Relaxed structures: TiFeTe

One point defect at a time was put into TiFeTe: Te-on-Ti antisite; Te-on-Fe antisite. The perfect cell has 48 atoms. Its lattice was held, and the atoms relaxed.

TiFeTe (F-43m), relaxed in HSE06:
{"group": "F-43m", "cell": {"a": 5.797}, "sites": [["Fe", "4a", 0, 0, 0], ["Te", "4d", 0.25, 0.25, 0.75], ["Ti", "4c", 0.25, 0.25, 0.25]]}

A neutral Te-on-Ti antisite in TiFeTe (F-43m), 48-atom cell, relaxed in HSE06:
{"group": "I-43m", "cell": {"a": 11.593}, "sites": [["Fe", "8c", 0.1272, 0.1272, 0.8728], ["Fe", "24g", 0.1233, 0.3738, 0.6262], ["Te", "2a", 0, 0, 0], ["Te", "8c", 0.2497, 0.2497, 0.2497], ["Te", "12d", 0, 0.25, 0.5], ["Te", "12e", 0, 0, 0.2596], ["Ti", "6b", 0, 0, 0.5], ["Ti", "24g", 0.0005, 0.2497, 0.2497]]}

A neutral Te-on-Ti antisite in TiFeTe (F-43m), 48-atom cell, relaxed in PBEsol:
{"group": "I-43m", "cell": {"a": 11.613}, "sites": [["Fe", "8c", 0.127, 0.127, 0.873], ["Fe", "24g", 0.1234, 0.3738, 0.6262], ["Te", "2a", 0, 0, 0], ["Te", "8c", 0.2497, 0.2497, 0.2497], ["Te", "12d", 0, 0.25, 0.5], ["Te", "12e", 0, 0, 0.2597], ["Ti", "6b", 0, 0, 0.5], ["Ti", "24g", 0.0004, 0.2496, 0.2496]]}

A neutral Te-on-Ti antisite in TiFeTe (F-43m), 48-atom cell, relaxed in r2SCAN:
{"group": "I-43m", "cell": {"a": 11.687}, "sites": [["Fe", "8c", 0.1271, 0.1271, 0.8729], ["Fe", "24g", 0.1234, 0.3739, 0.6261], ["Te", "2a", 0, 0, 0], ["Te", "8c", 0.2497, 0.2497, 0.2497], ["Te", "12d", 0, 0.25, 0.5], ["Te", "12e", 0, 0, 0.26], ["Ti", "6b", 0, 0, 0.5], ["Ti", "24g", 0.0003, 0.2496, 0.2496]]}

A neutral Te-on-Ti antisite in TiFeTe (F-43m), 48-atom cell, relaxed in r2SCAN+rVV10:
{"group": "I-43m", "cell": {"a": 11.652}, "sites": [["Fe", "8c", 0.127, 0.127, 0.873], ["Fe", "24g", 0.1234, 0.3739, 0.6261], ["Te", "2a", 0, 0, 0], ["Te", "8c", 0.2497, 0.2497, 0.2497], ["Te", "12d", 0, 0.25, 0.5], ["Te", "12e", 0, 0, 0.2599], ["Ti", "6b", 0, 0, 0.5], ["Ti", "24g", 0.0004, 0.2496, 0.2496]]}

A neutral Te-on-Fe antisite in TiFeTe (F-43m), 48-atom cell, relaxed in HSE06:
{"group": "I-43m", "cell": {"a": 11.593}, "sites": [["Fe", "6b", 0, 0, 0.5], ["Fe", "24g", 0.0058, 0.2552, 0.2552], ["Te", "2a", 0, 0, 0], ["Te", "8c", 0.146, 0.146, 0.854], ["Te", "24g", 0.1231, 0.1231, 0.3758], ["Ti", "8c", 0.1342, 0.1342, 0.1342], ["Ti", "24g", 0.1186, 0.3732, 0.3732]]}

A neutral Te-on-Fe antisite in TiFeTe (F-43m), 48-atom cell, relaxed in PBEsol:
{"group": "I-43m", "cell": {"a": 11.613}, "sites": [["Fe", "6b", 0, 0, 0.5], ["Fe", "24g", 0.0047, 0.2547, 0.2547], ["Te", "2a", 0, 0, 0], ["Te", "8c", 0.1452, 0.1452, 0.8548], ["Te", "24g", 0.1231, 0.1231, 0.3756], ["Ti", "8c", 0.1341, 0.1341, 0.1341], ["Ti", "24g", 0.1189, 0.3733, 0.3733]]}

A neutral Te-on-Fe antisite in TiFeTe (F-43m), 48-atom cell, relaxed in r2SCAN:
{"group": "I-43m", "cell": {"a": 11.687}, "sites": [["Fe", "6b", 0, 0, 0.5], ["Fe", "24g", 0.005, 0.255, 0.255], ["Te", "2a", 0, 0, 0], ["Te", "8c", 0.1456, 0.1456, 0.8544], ["Te", "24g", 0.1229, 0.1229, 0.3755], ["Ti", "8c", 0.1339, 0.1339, 0.1339], ["Ti", "24g", 0.1188, 0.3731, 0.3731]]}

A neutral Te-on-Fe antisite in TiFeTe (F-43m), 48-atom cell, relaxed in r2SCAN+rVV10:
{"group": "I-43m", "cell": {"a": 11.652}, "sites": [["Fe", "6b", 0, 0, 0.5], ["Fe", "24g", 0.0049, 0.2549, 0.2549], ["Te", "2a", 0, 0, 0], ["Te", "8c", 0.1454, 0.1454, 0.8546], ["Te", "24g", 0.123, 0.123, 0.3755], ["Ti", "8c", 0.1338, 0.1338, 0.1338], ["Ti", "24g", 0.1189, 0.3732, 0.3732]]}
